Trigonal Sr2LaBiO6 from first principles

This crystal was built from Ca2LaBiO6 (R-3) by replacing Ca by Sr.

The geometry is from HSE06 (our DFT code, 420 eV cutoff) under symmetry constraints. Values from r2SCAN (our DFT code) and the machine-learned potential SevenNet-l3i5 follow a separate relaxation.

Computing times, on virtual CPUs of a shared AMD EPYC server
Method | k-points | One run
HSE06 (our DFT code) | 5×5×5 | 77 s on 2 CPUs
r2SCAN (our DFT code) | 5×5×5 | 38 s on 1 CPU
r2SCAN+rVV10 (our DFT code) | 5×5×5 | 46 s on 2 CPUs
mTASK (VASP) | 5×5×5 | not given
HISS (our DFT code) | 3×3×3 | 51 s on 1 CPU
SevenNet-l3i5 | n/a | under 1 s on 1 CPU
One run is the wall time to compute the 10-atom cell from scratch, at fixed geometry with those k-points, plus any analysis of its bands, orbitals and charges, which differs between methods. Semilocal runs correct the energies, forces and stresses of HISS (our DFT code) for a coarse k-mesh, and a single run's time leaves them out.

Spin-orbit coupling is left out of the properties listed below, though the crystal holds Bi.

The crystal is trigonal (R-3). Its primitive cell in JSON:
{"lattice_angstrom": [[3.0724, 1.7739, 4.899], [-3.0724, 1.7739, 4.899], [0.0, -3.5477, 4.899]], "species": ["O", "O", "O", "O", "O", "O", "Sr", "Sr", "La", "Bi"], "fractional": [[0.7144, 0.1706, 0.3629], [0.2856, 0.8294, 0.6371], [0.1706, 0.3629, 0.7144], [0.8294, 0.6371, 0.2856], [0.3629, 0.7144, 0.1706], [0.6371, 0.2856, 0.8294], [0.7322, 0.7322, 0.7322], [0.2678, 0.2678, 0.2678], [0.0, 0.0, 0.0], [0.5, 0.5, 0.5]]}

Property | HSE06 | r2SCAN | SevenNet-l3i5
Band gap (eV) | 3.94 | 2.83 | n/a
Formation energy (eV/atom) | −2.382 | −2.577 | −2.376
Volume per atom (Å³) | 16.02 | 16.16 | 16.65
Bulk modulus (GPa) | n/a | n/a | 96

In HSE06 the gap is indirect. Local-orbital AM05 in the program SIESTA disagrees on the band gap, giving 1.73 eV.

At 0 K, HSE06 finds no imaginary vibration at the zone centre.